Triclinic Zn2GeSiSb3As from first principles

This crystal was modelled from Zn2GeSiAs4 (I-4) by replacing 75% of the As by Sb in an ordered pattern.

The geometry is from r2SCAN (500 eV cutoff). Values from the hybrid HSE06 and PBEsol follow a separate relaxation.

Computing times, on virtual CPUs of a shared AMD EPYC server
Method | k-points | One run
r2SCAN | 6×6×6 | 4.6 min on 1 CPU
PBEsol | 6×6×6 | 2.5 min on 1 CPU
HSE06 | 3×3×3 | 2.1 min on 1 CPU
One run is the wall time to compute the 8-atom cell from scratch, at fixed geometry with those k-points, plus any analysis of its bands, orbitals and charges, which differs between methods. Semilocal runs correct the energies, forces and stresses of HSE06 for a coarse k-mesh, and a single run's time leaves them out.

Spin-orbit coupling is left out of the properties listed below, though the crystal holds Sb. The HSE06 k-mesh is coarse, which can put its gap about 0.05 eV off.

The crystal is triclinic (P1). Its primitive cell in JSON:
{"lattice_angstrom": [[-3.0117, 2.9939, 5.9092], [2.9604, -3.0017, 5.887], [3.0091, 2.9991, -5.9132]], "species": ["Si", "Zn", "Zn", "Ge", "As", "Sb", "Sb", "Sb"], "fractional": [[0.7319, 0.2327, 0.4737], [0.0205, 0.9929, 0.0009], [0.2592, 0.759, 0.5287], [0.491, 0.5156, 0.9996], [0.3822, 0.8822, 0.0101], [0.116, 0.1206, 0.4915], [0.8718, 0.3726, 0.9903], [0.6274, 0.6244, 0.5052]]}

Property | r2SCAN | HSE06 | PBEsol
Band gap (eV) | 0.33 | 0.70 | 0.04
Formation energy (eV/atom) | −0.078 | −0.093 | 0.005
Volume per atom (Å³) | 26.37 | 26.55 | 26.03
Bulk modulus (GPa) | n/a | n/a | 58
Harmonic-mean electron mass (m_e) | 0.139 | 0.147 | n/a
Harmonic-mean hole mass (m_e) | 0.09 | 0.12 | n/a

In r2SCAN the gap is indirect; the valence edge is mainly Sb p and As p.

At 0 K, r2SCAN finds no imaginary vibration at the zone centre. Its r2SCAN energy of mixing from Zn2GeSiAs4 and Zn2GeSiSb4 in the I-4 structure is +15 meV/atom.